Relaxed structures: InGaO3

In InGaO3, every Ga atom was replaced by Al or Sc. Each began in the structure of InGaO3, and the atoms and the lattice relaxed within its symmetry.

InGaO3 (C2/m), unstable to distortion according to a learned potential, relaxed in r2SCAN (VASP):
{"group": "C2/m", "cell": {"a": 11.262, "b": 3.146, "c": 6.756, "beta": 104.44}, "sites": [["Ga", "4i", 0.1573, 0.5, 0.3489], ["In", "4i", 0.1285, 0, 0.833], ["O", "4i", 0.006, 0.5, 0.7877], ["O", "4i", 0.1606, 0, 0.5273], ["O", "4i", 0.2115, 0, 0.1556]]}

InGaO3 (C2/m), unstable to distortion according to a learned potential, relaxed in rSCAN (VASP):
{"group": "C2/m", "cell": {"a": 11.24, "b": 3.143, "c": 6.743, "beta": 104.35}, "sites": [["Ga", "4i", 0.1572, 0.5, 0.3493], ["In", "4i", 0.1284, 0, 0.8334], ["O", "4i", 0.0059, 0.5, 0.7877], ["O", "4i", 0.1606, 0, 0.5275], ["O", "4i", 0.2116, 0, 0.1557]]}

InGaO3 (C2/m), unstable to distortion according to a learned potential, relaxed in LDA (CP2K):
{"group": "C2/m", "cell": {"a": 11.182, "b": 3.131, "c": 6.682, "beta": 103.88}, "sites": [["Ga", "4i", 0.1577, 0.5, 0.349], ["In", "4i", 0.1275, 0, 0.8354], ["O", "4i", 0.0048, 0.5, 0.7908], ["O", "4i", 0.1603, 0, 0.5282], ["O", "4i", 0.2123, 0, 0.1568]]}

InAlO3 (C2/m), unstable to distortion according to a learned potential, relaxed in r2SCAN (VASP):
{"group": "C2/m", "cell": {"a": 11.18, "b": 3.05, "c": 6.588, "beta": 104.31}, "sites": [["Al", "4i", 0.1621, 0.5, 0.3491], ["In", "4i", 0.1234, 0, 0.8304], ["O", "4i", 0.003, 0.5, 0.22], ["O", "4i", 0.1637, 0, 0.5244], ["O", "4i", 0.2087, 0, 0.1597]]}

InAlO3 (C2/m), unstable to distortion according to a learned potential, relaxed in rSCAN (VASP):
{"group": "C2/m", "cell": {"a": 11.165, "b": 3.046, "c": 6.572, "beta": 104.29}, "sites": [["Al", "4i", 0.1622, 0.5, 0.3489], ["In", "4i", 0.1231, 0, 0.8303], ["O", "4i", 0.003, 0.5, 0.22], ["O", "4i", 0.1638, 0, 0.5245], ["O", "4i", 0.2086, 0, 0.1597]]}

InScO3 (C2/m), relaxed in r2SCAN (VASP):
{"group": "C2/m", "cell": {"a": 11.999, "b": 3.226, "c": 6.844, "beta": 106.16}, "sites": [["In", "4i", 0.1361, 0, 0.8238], ["O", "4i", 0.0234, 0.5, 0.79], ["O", "4i", 0.1601, 0, 0.5248], ["O", "4i", 0.2073, 0, 0.1484], ["Sc", "4i", 0.1485, 0.5, 0.331]]}

InScO3 (C2/m), relaxed in rSCAN (VASP):
{"group": "C2/m", "cell": {"a": 11.97, "b": 3.221, "c": 6.828, "beta": 106.05}, "sites": [["In", "4i", 0.1356, 0, 0.8242], ["O", "4i", 0.0229, 0.5, 0.7899], ["O", "4i", 0.16, 0, 0.5251], ["O", "4i", 0.2074, 0, 0.1485], ["Sc", "4i", 0.1487, 0.5, 0.3315]]}

InScO3 (C2/m), relaxed in LDA (CP2K):
{"group": "C2/m", "cell": {"a": 11.852, "b": 3.186, "c": 6.756, "beta": 105.71}, "sites": [["In", "4i", 0.1351, 0, 0.8252], ["O", "4i", 0.0208, 0.5, 0.7905], ["O", "4i", 0.1605, 0, 0.5241], ["O", "4i", 0.2082, 0, 0.1506], ["Sc", "4i", 0.1501, 0.5, 0.3321]]}

InScO3 (C2/m), held on the lattice of InGaO3, relaxed in r2SCAN (VASP):
{"group": "C2/m", "cell": {"a": 11.263, "b": 3.146, "c": 6.756, "beta": 104.44}, "sites": [["In", "4i", 0.1357, 0, 0.8339], ["O", "4i", 0.0202, 0.5, 0.8087], ["O", "4i", 0.1519, 0, 0.5274], ["O", "4i", 0.2111, 0, 0.1548], ["Sc", "4i", 0.1498, 0.5, 0.338]]}

InScO3 (C2/m), held on the lattice of InGaO3, relaxed in rSCAN (VASP):
{"group": "C2/m", "cell": {"a": 11.24, "b": 3.143, "c": 6.744, "beta": 104.34}, "sites": [["In", "4i", 0.1356, 0, 0.8342], ["O", "4i", 0.0201, 0.5, 0.8085], ["O", "4i", 0.152, 0, 0.5275], ["O", "4i", 0.2111, 0, 0.1548], ["Sc", "4i", 0.1498, 0.5, 0.3383]]}

InScO3 (C2/m), held on the lattice of InGaO3, relaxed in LDA (CP2K):
{"group": "C2/m", "cell": {"a": 11.183, "b": 3.131, "c": 6.681, "beta": 103.89}, "sites": [["In", "4i", 0.1345, 0, 0.8359], ["O", "4i", 0.0177, 0.5, 0.8075], ["O", "4i", 0.153, 0, 0.5273], ["O", "4i", 0.2115, 0, 0.1567], ["Sc", "4i", 0.1512, 0.5, 0.3399]]}
